Crystal record: Ca2EuZn2Ga (I4/mmm)

This crystal was modelled from Ca3Zn2Ga (P4/mmm) by replacing 33.3% of the Ca by Eu in an ordered pattern.

How was it computed?
The DFT code relaxed the cell in PBEsol, with the DFT code's soft PAW datasets, plane waves to 420 eV, Gaussian smearing of 0.1 eV. A copy was also relaxed with the machine-learned potential PET-OMat-S and r2SCAN.

Computing times, on virtual CPUs of a shared Intel Xeon server
Method | k-points | One run
PBEsol | 7×7×7 | 2 min on 2 CPUs
r2SCAN | 7×7×7 | 2.3 min on 2 CPUs
PET-OMat-S | n/a | under 1 s on 1 CPU
One run is the wall time to compute the 12-atom cell from scratch, at fixed geometry with those k-points, plus any analysis of its bands, orbitals and charges, which differs between methods.

PBEsol: Without U the 4f levels lie too near the Fermi level. r2SCAN: Without U the 4f levels lie too near the Fermi level. Bulk Ca2EuZn2Ga was computed with parallel spins. At its relaxed geometry under PBEsol, the lower of two antiparallel starts ends within 15 meV per magnetic atom, so the true order is left open.

What does the calculation predict?
Method | Formation energy (eV/atom) | Spin moment per atom (μB) | Volume per atom (Å³) | Bulk modulus (GPa)
PBEsol | −0.325 | 1.16 | 23.79 | 40
PET-OMat-S | −0.334 | n/a | 25.47 | 34
r2SCAN | n/a | 1.18 | 24.85 | 38

It has no band gap in PBEsol.

What is known of its stability?
At 0 K, PBEsol finds no imaginary vibration at the zone centre. Its PBEsol energy of mixing from Ca3Zn2Ga and Eu3Zn2Ga in the P4/mmm structure is −8 meV/atom.

Where are the atoms?
The crystal is tetragonal (I4/mmm). Its primitive cell in fractional coordinates:
a, b, c = 5.146, 5.146, 11.375 Å; α, β, γ = 103.07°, 103.07°, 90°
Ca 0 0 0
Ca 0.5 0.5 0
Ca 0.6657 0.6657 0.3313
Ca 0.3343 0.3343 0.6687
Eu 0.1684 0.1684 0.3369
Eu 0.8316 0.8316 0.6631
Zn 0.0841 0.5841 0.1682
Zn 0.5841 0.0841 0.1682
Zn 0.4159 0.9159 0.8318
Zn 0.9159 0.4159 0.8318
Ga 0.25 0.75 0.5
Ga 0.75 0.25 0.5